Relaxed structures: TaMoC2

In TaMoC2, every Ta atom was replaced by Zr or Nb. Each began in the structure of TaMoC2, and the atoms and the lattice relaxed within its symmetry.

TaMoC2 (P4/mmm), unstable to distortion according to a learned potential, relaxed in WC (GPAW):
{"group": "P4/mmm", "cell": {"a": 3.107, "c": 4.401}, "sites": [["C", "1b", 0, 0, 0.5], ["C", "1c", 0.5, 0.5, 0], ["Mo", "1d", 0.5, 0.5, 0.5], ["Ta", "1a", 0, 0, 0]]}

ZrMoC2 (P4/mmm), unstable to distortion according to a learned potential, relaxed in r2SCAN (VASP):
{"group": "P4/mmm", "cell": {"a": 3.211, "c": 4.491}, "sites": [["C", "1b", 0, 0, 0.5], ["C", "1c", 0.5, 0.5, 0], ["Mo", "1d", 0.5, 0.5, 0.5], ["Zr", "1a", 0, 0, 0]]}

ZrMoC2 (P4/mmm), unstable to distortion according to a learned potential, relaxed in WC (GPAW):
{"group": "P4/mmm", "cell": {"a": 3.184, "c": 4.46}, "sites": [["C", "1b", 0, 0, 0.5], ["C", "1c", 0.5, 0.5, 0], ["Mo", "1d", 0.5, 0.5, 0.5], ["Zr", "1a", 0, 0, 0]]}

NbMoC2 (P4/mmm), unstable to distortion according to a learned potential, relaxed in PBEsol (VASP):
{"group": "P4/mmm", "cell": {"a": 3.104, "c": 4.389}, "sites": [["C", "1b", 0, 0, 0.5], ["C", "1c", 0.5, 0.5, 0], ["Mo", "1d", 0.5, 0.5, 0.5], ["Nb", "1a", 0, 0, 0]]}

NbMoC2 (P4/mmm), unstable to distortion according to a learned potential, relaxed in WC (GPAW):
{"group": "P4/mmm", "cell": {"a": 3.106, "c": 4.394}, "sites": [["C", "1b", 0, 0, 0.5], ["C", "1c", 0.5, 0.5, 0], ["Mo", "1d", 0.5, 0.5, 0.5], ["Nb", "1a", 0, 0, 0]]}

ZrMoC2 (P4/mmm), held on the lattice of TaMoC2, relaxed in r2SCAN (VASP):
{"group": "P4/mmm", "cell": {"a": 3.123, "c": 4.423}, "sites": [["C", "1b", 0, 0, 0.5], ["C", "1c", 0.5, 0.5, 0], ["Mo", "1d", 0.5, 0.5, 0.5], ["Zr", "1a", 0, 0, 0]]}

ZrMoC2 (P4/mmm), held on the lattice of TaMoC2, relaxed in PBEsol (VASP):
{"group": "P4/mmm", "cell": {"a": 3.104, "c": 4.393}, "sites": [["C", "1b", 0, 0, 0.5], ["C", "1c", 0.5, 0.5, 0], ["Mo", "1d", 0.5, 0.5, 0.5], ["Zr", "1a", 0, 0, 0]]}

ZrMoC2 (P4/mmm), held on the lattice of TaMoC2, relaxed in WC (GPAW):
{"group": "P4/mmm", "cell": {"a": 3.107, "c": 4.401}, "sites": [["C", "1b", 0, 0, 0.5], ["C", "1c", 0.5, 0.5, 0], ["Mo", "1d", 0.5, 0.5, 0.5], ["Zr", "1a", 0, 0, 0]]}
